Relaxed structures: PbS

In PbS, a fraction x of the Pb atoms was replaced by Cd. Every composition used one cell of 8 atoms with 4 of these sites, and the atoms and the lattice relaxed.

PbS (Fm-3m), relaxed in r2SCAN+rVV10 (VASP):
{"group": "Fm-3m", "cell": {"a": 5.947}, "sites": [["Pb", "4b", 0, 0, 0.5], ["S", "4a", 0, 0, 0]]}

PbS (Fm-3m), relaxed in LDA (SIESTA):
{"group": "Fm-3m", "cell": {"a": 5.881}, "sites": [["Pb", "4b", 0, 0, 0.5], ["S", "4a", 0, 0, 0]]}

CdPb3S4 (Pm-3m), unstable to distortion according to a learned potential, relaxed in r2SCAN+rVV10 (VASP):
{"group": "Pm-3m", "cell": {"a": 5.833}, "sites": [["Cd", "1a", 0, 0, 0], ["Pb", "3c", 0, 0.5, 0.5], ["S", "1b", 0.5, 0.5, 0.5], ["S", "3d", 0, 0, 0.5]]}

CdPb3S4 (Pm-3m), unstable to distortion according to a learned potential, relaxed in rev-vdW-DF2 (VASP):
{"group": "Pm-3m", "cell": {"a": 5.853}, "sites": [["Cd", "1a", 0, 0, 0], ["Pb", "3c", 0, 0.5, 0.5], ["S", "1b", 0.5, 0.5, 0.5], ["S", "3d", 0, 0, 0.5]]}

CdPb3S4 (Pm-3m), unstable to distortion according to a learned potential, relaxed in SCAN+rVV10 (VASP):
{"group": "Pm-3m", "cell": {"a": 5.825}, "sites": [["Cd", "1a", 0, 0, 0], ["Pb", "3c", 0, 0.5, 0.5], ["S", "1b", 0.5, 0.5, 0.5], ["S", "3d", 0, 0, 0.5]]}

CdPb3S4 (Pm-3m), unstable to distortion according to a learned potential, relaxed in LDA (SIESTA):
{"group": "Pm-3m", "cell": {"a": 5.765}, "sites": [["Cd", "1a", 0, 0, 0], ["Pb", "3c", 0, 0.5, 0.5], ["S", "1b", 0.5, 0.5, 0.5], ["S", "3d", 0, 0, 0.5]]}

CdPbS2 (P4/mmm), relaxed in r2SCAN+rVV10 (VASP):
{"group": "P4/mmm", "cell": {"a": 4.037, "c": 5.702}, "sites": [["Cd", "1a", 0, 0, 0], ["Pb", "1d", 0.5, 0.5, 0.5], ["S", "1b", 0, 0, 0.5], ["S", "1c", 0.5, 0.5, 0]]}

CdPbS2 (P4/mmm), relaxed in rev-vdW-DF2 (VASP):
{"group": "P4/mmm", "cell": {"a": 4.053, "c": 5.725}, "sites": [["Cd", "1a", 0, 0, 0], ["Pb", "1d", 0.5, 0.5, 0.5], ["S", "1b", 0, 0, 0.5], ["S", "1c", 0.5, 0.5, 0]]}

CdPbS2 (P4/mmm), relaxed in SCAN+rVV10 (VASP):
{"group": "P4/mmm", "cell": {"a": 4.031, "c": 5.696}, "sites": [["Cd", "1a", 0, 0, 0], ["Pb", "1d", 0.5, 0.5, 0.5], ["S", "1b", 0, 0, 0.5], ["S", "1c", 0.5, 0.5, 0]]}

CdPbS2 (P4/mmm), relaxed in LDA (SIESTA):
{"group": "P4/mmm", "cell": {"a": 3.987, "c": 5.631}, "sites": [["Cd", "1a", 0, 0, 0], ["Pb", "1d", 0.5, 0.5, 0.5], ["S", "1b", 0, 0, 0.5], ["S", "1c", 0.5, 0.5, 0]]}

Cd3PbS4 (Pm-3m), relaxed in r2SCAN+rVV10 (VASP):
{"group": "Pm-3m", "cell": {"a": 5.571}, "sites": [["Cd", "3d", 0, 0, 0.5], ["Pb", "1b", 0.5, 0.5, 0.5], ["S", "1a", 0, 0, 0], ["S", "3c", 0, 0.5, 0.5]]}

Cd3PbS4 (Pm-3m), relaxed in rev-vdW-DF2 (VASP):
{"group": "Pm-3m", "cell": {"a": 5.595}, "sites": [["Cd", "3d", 0, 0, 0.5], ["Pb", "1b", 0.5, 0.5, 0.5], ["S", "1a", 0, 0, 0], ["S", "3c", 0, 0.5, 0.5]]}

Cd3PbS4 (Pm-3m), relaxed in SCAN+rVV10 (VASP):
{"group": "Pm-3m", "cell": {"a": 5.565}, "sites": [["Cd", "3d", 0, 0, 0.5], ["Pb", "1b", 0.5, 0.5, 0.5], ["S", "1a", 0, 0, 0], ["S", "3c", 0, 0.5, 0.5]]}

Cd3PbS4 (Pm-3m), relaxed in LDA (SIESTA):
{"group": "Pm-3m", "cell": {"a": 5.495}, "sites": [["Cd", "3d", 0, 0, 0.5], ["Pb", "1b", 0.5, 0.5, 0.5], ["S", "1a", 0, 0, 0], ["S", "3c", 0, 0.5, 0.5]]}

CdS (Fm-3m), relaxed in r2SCAN+rVV10 (VASP):
{"group": "Fm-3m", "cell": {"a": 5.437}, "sites": [["Cd", "4b", 0, 0, 0.5], ["S", "4a", 0, 0, 0]]}

CdS (Fm-3m), relaxed in rev-vdW-DF2 (VASP):
{"group": "Fm-3m", "cell": {"a": 5.46}, "sites": [["Cd", "4b", 0, 0, 0.5], ["S", "4a", 0, 0, 0]]}
